CaMg5GaSn (C2/c)

CaMg5GaSn was built from CaMg5Ga2 (Immm) by replacing 50% of the Ga by Al in an ordered pattern, then replacing Al by Sn.

r2SCAN: meta-GGA DFT (our DFT code), gave the structure
PBEsol: plane-wave DFT (our DFT code), relaxed for itself
PET-MAD-S 1.6: machine-learned potential, relaxed for itself

Computing times, on virtual CPUs of a shared AMD EPYC server
Method | k-points | One run
r2SCAN (our DFT code) | 5×5×4 | 65 s on 2 CPUs
PBEsol (our DFT code) | 5×5×4 | 73 s on 1 CPU
r2SCAN+D3(BJ)-ATM (our DFT code) | 5×5×4 | 48 s on 2 CPUs
OFR2 (VASP) | 5×5×4 | not given
HSE06 (our DFT code) | 5×5×4 | 88 s on 8 CPUs
PET-MAD-S 1.6 | n/a | under 1 s on 1 CPU
One run is the wall time to compute the 16-atom cell from scratch, at fixed geometry with those k-points, plus any analysis of its bands, orbitals and charges, which differs between methods.

The density of states is a broadened average over interpolated bands, and can be 20% or more from the value at the Fermi level itself.

The crystal is monoclinic (C2/c). Its primitive cell in POSCAR format:
CaMg5GaSn
1.0
-2.218 4.2094 -5.2478
2.218 -4.2094 -5.2478
-8.8307 0.019 0
Mg Ca Sn Ga
10 2 2 2
Direct
0.4962 0.4962 0.75
0.5038 0.5038 0.25
0.8418 0.464 0.9125
0.8269 0.4793 0.4046
0.1731 0.5207 0.5954
0.1582 0.536 0.0875
0.464 0.8418 0.5875
0.4793 0.8269 0.0954
0.5207 0.1731 0.9046
0.536 0.1582 0.4125
0 0 0
0 0 0.5
0.7699 0.7699 0.75
0.2301 0.2301 0.25
0.7684 0.7684 0.25
0.2316 0.2316 0.75

At 0 K, PBEsol finds no imaginary vibration at the zone centre.

Property | r2SCAN | PBEsol | PET-MAD-S 1.6
Formation energy (eV/atom) | −0.231 | −0.214 | −0.246
Volume per atom (Å³) | 24.36 | 24.04 | 24.30
Bulk modulus (GPa) | 42 | 41 | 40
Density of states within 0.4 eV of E_F (states/eV per atom) | 0.32 | 0.37 | n/a
Shear modulus (GPa) | 26 | 23 | 26
Debye temperature from elasticity (K) | 338 | 317 | 334

It has no band gap in r2SCAN. It has none in HSE06 either.